Relaxed structures: NbW2MoSe8

Biaxial strain was applied to NbW2MoSe8 in the (0001) plane. Positive strain is tensile. The atoms and the rest of the lattice relaxed, so that the only stress is the imposed one.

NbW2MoSe8 (P-6m2), -1.5% biaxial strain in the (0001) plane, relaxed in PBE+D3(BJ) (VASP):
{"group": "P-6m2", "cell": {"a": 3.265, "c": 25.537}, "sites": [["Mo", "1b", 0, 0, 0.5], ["Nb", "1a", 0, 0, 0], ["Se", "2g", 0, 0, 0.1838], ["Se", "2g", 0, 0, 0.3164], ["Se", "2i", "2/3", "1/3", 0.0682], ["Se", "2i", "2/3", "1/3", 0.4342], ["W", "2i", "2/3", "1/3", 0.2501]]}

NbW2MoSe8 (P-6m2), -3% biaxial strain in the (0001) plane, relaxed in PBE+D3(BJ) (VASP):
{"group": "P-6m2", "cell": {"a": 3.215, "c": 25.713}, "sites": [["Mo", "1b", 0, 0, 0.5], ["Nb", "1a", 0, 0, 0], ["Se", "2g", 0, 0, 0.1834], ["Se", "2g", 0, 0, 0.3166], ["Se", "2i", "2/3", "1/3", 0.0685], ["Se", "2i", "2/3", "1/3", 0.4339], ["W", "2i", "2/3", "1/3", 0.2499]]}

NbW2MoSe8 (P-6m2), -4.5% biaxial strain in the (0001) plane, relaxed in PBE+D3(BJ) (VASP):
{"group": "P-6m2", "cell": {"a": 3.165, "c": 25.911}, "sites": [["Mo", "1b", 0, 0, 0.5], ["Nb", "1a", 0, 0, 0], ["Se", "2g", 0, 0, 0.1834], ["Se", "2g", 0, 0, 0.3171], ["Se", "2i", "2/3", "1/3", 0.0691], ["Se", "2i", "2/3", "1/3", 0.4337], ["W", "2i", "2/3", "1/3", 0.2503]]}

NbW2MoSe8 (P-6m2), -4.5% biaxial strain in the (0001) plane, other dimensions held, relaxed in PBE+D3(BJ) (VASP):
{"group": "P-6m2", "cell": {"a": 3.165, "c": 25.387}, "sites": [["Mo", "1b", 0, 0, 0.5], ["Nb", "1a", 0, 0, 0], ["Se", "2g", 0, 0, 0.1823], ["Se", "2g", 0, 0, 0.3184], ["Se", "2i", "2/3", "1/3", 0.0702], ["Se", "2i", "2/3", "1/3", 0.4325], ["W", "2i", "2/3", "1/3", 0.2503]]}
